Relaxed structures: Zr4MoN5

In Zr4MoN5, every Mo atom was replaced by Si or V. Each began in the structure of Zr4MoN5, and the atoms and the lattice relaxed within its symmetry.

Zr4MoN5 (R-3m), relaxed in BEEF-vdW (VASP):
{"group": "R-3m", "cell": {"a": 3.241, "c": 38.882}, "sites": [["Mo", "3b", 0, 0, 0.5], ["N", "3a", 0, 0, 0], ["N", "6c", 0, 0, 0.1979], ["N", "6c", 0, 0, 0.4026], ["Zr", "6c", 0, 0, 0.1034], ["Zr", "6c", 0, 0, 0.2993]]}

Zr4SiN5 (R-3m), relaxed in PBEsol (Quantum ESPRESSO):
{"group": "R-3m", "cell": {"a": 3.09, "c": 39.994}, "sites": [["N", "3a", 0, 0, 0], ["N", "6c", 0, 0, 0.1913], ["N", "6c", 0, 0, 0.401], ["Si", "3b", 0, 0, 0.5], ["Zr", "6c", 0, 0, 0.1005], ["Zr", "6c", 0, 0, 0.2988]]}

Zr4SiN5 (R-3m), relaxed in BEEF-vdW (VASP):
{"group": "R-3m", "cell": {"a": 3.12, "c": 40.589}, "sites": [["N", "3a", 0, 0, 0], ["N", "6c", 0, 0, 0.1911], ["N", "6c", 0, 0, 0.4007], ["Si", "3b", 0, 0, 0.5], ["Zr", "6c", 0, 0, 0.1003], ["Zr", "6c", 0, 0, 0.2989]]}

Zr4VN5 (R-3m), relaxed in r2SCAN (VASP):
{"group": "R-3m", "cell": {"a": 3.2, "c": 38.579}, "sites": [["N", "3a", 0, 0, 0], ["N", "6c", 0, 0, 0.196], ["N", "6c", 0, 0, 0.4032], ["V", "3b", 0, 0, 0.5], ["Zr", "6c", 0, 0, 0.1049], ["Zr", "6c", 0, 0, 0.299]]}

Zr4VN5 (R-3m), relaxed in BEEF-vdW (VASP):
{"group": "R-3m", "cell": {"a": 3.211, "c": 38.719}, "sites": [["N", "3a", 0, 0, 0], ["N", "6c", 0, 0, 0.1959], ["N", "6c", 0, 0, 0.4032], ["V", "3b", 0, 0, 0.5], ["Zr", "6c", 0, 0, 0.1048], ["Zr", "6c", 0, 0, 0.299]]}
